Relaxed structures: CoNiCuAl3

Films of CoNiCuAl3 with (110) faces were cut to different thicknesses. Each has the bulk's composition, and bare surfaces. The in-plane lattice was held at the bulk's, and all atoms relaxed.

The (110) surface of CoNiCuAl3 (P4mm), 4.1 Å film, spin-polarized, relaxed in PBEsol:
12
Lattice="8.725 0 0 0 4.0524 0 0 0 15.0282" pbc="T T F"
Al 1.383 0 6.471
Al 4.457 0 6.472
Al 7.246 0 6.461
Cu 2.926 2.026 6.473
Co 5.832 2.026 6.556
Ni 8.693 2.026 6.59
Ni 8.693 0 8.439
Co 5.832 0 8.472
Cu 2.926 0 8.555
Al 1.383 2.026 8.558
Al 4.457 2.026 8.556
Al 7.246 2.026 8.568

The (110) surface of CoNiCuAl3 (P4mm), 6.1 Å film, spin-polarized, relaxed in PBEsol:
18
Lattice="8.725 0 0 0 4.0524 0 0 0 17.0564" pbc="T T F"
Al 1.365 0 6.436
Al 4.48 0 6.411
Al 7.238 0 6.43
Cu 2.936 2.026 6.498
Co 5.833 2.026 6.592
Ni 8.682 2.026 6.641
Cu 2.962 0 8.528
Co 5.824 0 8.528
Ni 8.673 0 8.528
Al 1.404 2.026 8.528
Al 4.466 2.026 8.528
Al 7.215 2.026 8.528
Ni 8.682 2.026 10.415
Co 5.833 2.026 10.464
Al 1.365 0 10.62
Al 4.48 0 10.645
Al 7.238 0 10.627
Cu 2.936 2.026 10.558

The (110) surface of CoNiCuAl3 (P4mm), 8.1 Å film, spin-polarized, relaxed in PBEsol:
24
Lattice="8.725 0 0 0 4.0524 0 0 0 19.0845" pbc="T T F"
Al 1.367 0 6.445
Al 4.484 0 6.402
Al 7.236 0 6.419
Cu 2.947 2.026 6.52
Co 5.846 2.026 6.606
Ni 8.659 2.026 6.63
Cu 2.95 0 8.531
Al 1.388 2.026 8.513
Al 4.472 2.026 8.51
Al 7.224 2.026 8.531
Co 5.827 0 8.56
Ni 8.676 0 8.558
Co 5.827 2.026 10.524
Ni 8.676 2.026 10.527
Al 1.388 0 10.572
Al 4.472 0 10.575
Al 7.224 0 10.553
Cu 2.95 2.026 10.554
Co 5.846 0 12.479
Ni 8.659 0 12.454
Cu 2.947 0 12.565
Al 1.367 2.026 12.639
Al 4.484 2.026 12.683
Al 7.236 2.026 12.665
